Relaxed structures: GeSi2N4

A uniaxial stress strained GeSi2N4 along [010]. Positive strain is tensile. Indices refer to the conventional cell of the ordered crystal (Cc). On the cubic axes of the simpler crystal in which Si and Ge aren't told apart, [010] is of the type <110>. The atoms and the rest of the lattice relaxed, so that the only stress is the imposed one.

GeSi2N4 (Cc), -0.8% uniaxial strain along [010], relaxed in PBE (VASP):
{"group": "Cc", "cell": {"a": 6.607, "b": 9.318, "c": 5.729, "beta": 125.12}, "sites": [["Ge", "4a", 0.1868, 0.0654, 0.8731], ["N", "4a", 0.0099, 0.4979, 0.0684], ["N", "4a", 0.0194, 0.0341, 0.488], ["N", "4a", 0.1867, 0.26, 0.9406], ["N", "4a", 0.2835, 0.2796, 0.5029], ["Si", "4a", 0.0655, 0.3132, 0.1307], ["Si", "4a", 0.2481, 0.3756, 0.7463]]}

GeSi2N4 (Cc), -1.6% uniaxial strain along [010], relaxed in PBE (VASP):
{"group": "Cc", "cell": {"a": 6.638, "b": 9.242, "c": 5.736, "beta": 125.26}, "sites": [["Ge", "4a", 0.1868, 0.0646, 0.8729], ["N", "4a", 0.0094, 0.4981, 0.0673], ["N", "4a", 0.019, 0.034, 0.4875], ["N", "4a", 0.1872, 0.26, 0.9417], ["N", "4a", 0.2839, 0.2793, 0.5033], ["Si", "4a", 0.0659, 0.3126, 0.1309], ["Si", "4a", 0.2478, 0.3753, 0.7463]]}

GeSi2N4 (Cc), -2.4% uniaxial strain along [010], relaxed in PBE (VASP):
{"group": "Cc", "cell": {"a": 6.669, "b": 9.167, "c": 5.744, "beta": 125.42}, "sites": [["Ge", "4a", 0.1868, 0.0637, 0.8728], ["N", "4a", 0.0088, 0.4984, 0.0661], ["N", "4a", 0.0186, 0.0339, 0.487], ["N", "4a", 0.1877, 0.26, 0.9429], ["N", "4a", 0.2842, 0.2789, 0.5038], ["Si", "4a", 0.0662, 0.3121, 0.1311], ["Si", "4a", 0.2475, 0.3751, 0.7463]]}

GeSi2N4 (Cc), -2.4% uniaxial strain along [010], other dimensions held, relaxed in PBE (VASP):
{"group": "Cc", "cell": {"a": 6.577, "b": 9.167, "c": 5.722, "beta": 124.97}, "sites": [["Ge", "4a", 0.1864, 0.0643, 0.8711], ["N", "4a", 0.0093, 0.498, 0.0661], ["N", "4a", 0.018, 0.0334, 0.4872], ["N", "4a", 0.1892, 0.2597, 0.9437], ["N", "4a", 0.283, 0.2788, 0.5034], ["Si", "4a", 0.0666, 0.3123, 0.1321], ["Si", "4a", 0.2474, 0.3752, 0.7463]]}
